Relaxed structures: Ba2Au5Ag5

One point defect at a time was put into Ba2Au5Ag5: Ag vacancy (next to 3 Ag and 5 Au); Ba vacancy (next to 12 Ag and 6 Au). The perfect cell has 24 atoms. Its lattice was held, and the atoms relaxed.

Ba2Au5Ag5 (Pmmm), relaxed in PBEsol:
{"group": "Pmmm", "cell": {"a": 4.537, "b": 5.676, "c": 10.03}, "sites": [["Ag", "1d", 0.5, 0, 0.5], ["Ag", "4v", 0.5, 0.25, 0.2505], ["Au", "1f", 0.5, 0.5, 0], ["Au", "2q", 0, 0, 0.3337], ["Au", "2r", 0, 0.5, 0.1675], ["Ba", "1a", 0, 0, 0], ["Ba", "1g", 0, 0.5, 0.5]]}

A neutral Ag vacancy (next to 3 Ag and 5 Au) in Ba2Au5Ag5 (Pmmm), 24-atom cell, relaxed in r2SCAN:
23
Lattice="-4.582 5.7405 0 -4.582 -5.7405 0 4.582 0 10.2379" pbc="T T T"
Au -2.291 -2.825 0.018
Ba -9.124 0.018 0.037
Ba -4.622 0.018 0.037
Au -2.291 2.822 0.004
Au -4.559 -2.851 1.718
Au -4.605 2.89 1.718
Ag -2.291 -1.444 2.523
Ag -2.291 1.435 2.562
Ag -2.291 4.301 2.614
Au -4.601 -0.018 3.422
Au 0.019 -0.018 3.422
Ba -4.547 -2.881 5.088
Ba -0.035 -2.881 5.088
Ag -2.291 0.033 5.11
Ag -2.291 5.697 5.104
Au -4.583 -0.004 6.829
Au 0.001 -0.004 6.829
Ag -2.291 -1.435 7.669
Ag -2.291 1.445 7.669
Ag 2.291 1.429 7.67
Ag -2.291 4.302 7.663
Au 0.002 -2.862 8.512
Au -0.002 2.879 8.512

A neutral Ag vacancy (next to 3 Ag and 5 Au) in Ba2Au5Ag5 (Pmmm), 24-atom cell, relaxed in PBEsol:
23
Lattice="-4.5369 5.6757 0 -4.5369 -5.6757 0 4.5369 0 10.03" pbc="T T T"
Au -2.268 -2.804 0.021
Ba -9.038 0.01 0.03
Ba -4.572 0.01 0.03
Au -2.268 2.797 0.006
Au -4.512 -2.826 1.674
Au -4.562 2.85 1.674
Ag -2.268 -1.425 2.475
Ag -2.268 1.417 2.507
Ag -2.268 4.255 2.549
Au -4.557 -0.012 3.351
Au 0.021 -0.012 3.351
Ba -4.507 -2.843 4.989
Ba -0.03 -2.843 4.989
Ag -2.268 0.034 5.006
Ag -2.268 5.642 4.997
Au -4.538 -0.002 6.685
Au 0.001 -0.002 6.685
Ag -2.268 -1.419 7.516
Ag -2.268 1.429 7.518
Ag 2.268 1.412 7.517
Ag -2.268 4.255 7.512
Au 0.001 -2.833 8.353
Au -0.001 2.843 8.353

A neutral Ba vacancy (next to 12 Ag and 6 Au) in Ba2Au5Ag5 (Pmmm), 24-atom cell, relaxed in r2SCAN:
{"group": "Fmmm", "cell": {"a": 9.164, "b": 11.481, "c": 20.476}, "sites": [["Ag", "8e", 0.25, 0.25, 0], ["Ag", "32p", 0.2458, 0.1261, 0.1246], ["Au", "8d", 0.25, 0, 0.25], ["Au", "8i", 0, 0, 0.1668], ["Au", "8i", 0, 0, 0.3418], ["Au", "16m", 0, 0.2377, 0.4202], ["Ba", "4a", 0, 0, 0], ["Ba", "8c", 0, 0.25, 0.25]]}

A neutral Ba vacancy (next to 12 Ag and 6 Au) in Ba2Au5Ag5 (Pmmm), 24-atom cell, relaxed in PBEsol:
{"group": "Fmmm", "cell": {"a": 9.074, "b": 11.351, "c": 20.06}, "sites": [["Ag", "8e", 0.25, 0.25, 0], ["Ag", "32p", 0.2456, 0.126, 0.1247], ["Au", "8d", 0.25, 0, 0.25], ["Au", "8i", 0, 0, 0.1674], ["Au", "8i", 0, 0, 0.3409], ["Au", "16m", 0, 0.2375, 0.4201], ["Ba", "4a", 0, 0, 0], ["Ba", "8c", 0, 0.25, 0.25]]}
